Computed properties of CrFeCoAg (F-43m)

CrFeCoAg was derived from CrFeCoZn (F-43m; itself made from Fe2CoGa by substitution) by replacing Zn by Ag.

The geometry is from PBEsol (GPAW, 650 eV cutoff) under symmetry constraints. Single-point runs followed with r2SCAN (GPAW). Values from the machine-learned potential PET-OMat-S and LDA (Quantum ESPRESSO) follow a separate relaxation.

Computing times, on virtual CPUs of a shared Intel Xeon server
Method | k-points | One run
PBEsol (GPAW) | 12×12×12 | 56 s on 8 CPUs
LDA (Quantum ESPRESSO) | 12×12×12 | not given
r2SCAN (GPAW) | 12×12×12 | 5.8 min on 6 CPUs
PET-OMat-S | n/a | under 1 s on 1 CPU
One run is the wall time to compute the 4-atom cell from scratch, at fixed geometry with those k-points, plus any analysis of its bands, orbitals and charges, which differs between methods.

A machine-learned potential finds that this structure, once disturbed, distorts and gains at least 129 meV per atom. The Fermi velocity is from interpolated bands, which at times puts it 10 to 20% too low. The density of states is a broadened average over interpolated bands, and can be 20% or more from the value at the Fermi level itself. The spins were started parallel, and another order may lie lower.

{"space_group": "F-43m (No. 216)", "abc_angstrom": [5.953, 5.953, 5.953], "angles": [90, 90, 90], "sites": [["Cr", "4c", 0.25, 0.25, 0.25], ["Fe", "4d", 0.25, 0.25, 0.75], ["Co", "4a", 0, 0, 0], ["Ag", "4b", 0, 0, 0.5]]}

Formation energy (eV/atom): PBEsol gives 0.569, PET-OMat-S gives 0.506
Spin moment per atom (μB): PBEsol gives 1.80, r2SCAN gives 2.07, LDA gives 1.24
Volume per atom (Å³): PBEsol gives 13.18, PET-OMat-S gives 13.99
Density of states at E_F (states/eV per atom): PBEsol gives 1.61, r2SCAN gives 0.81, LDA gives 1.97
Mean Fermi velocity (10⁵ m/s): PBEsol gives 1.4, r2SCAN gives 2.4, LDA gives 1.3

It has no band gap in PBEsol, and the states at the Fermi level are mainly Cr d and Fe d. PBEsol in the program Quantum ESPRESSO has no result, as its relaxation didn't settle in 14 steps.

At 0 K, PET-OMat-S finds it unstable against strain. In PBEsol it is unstable against its elements.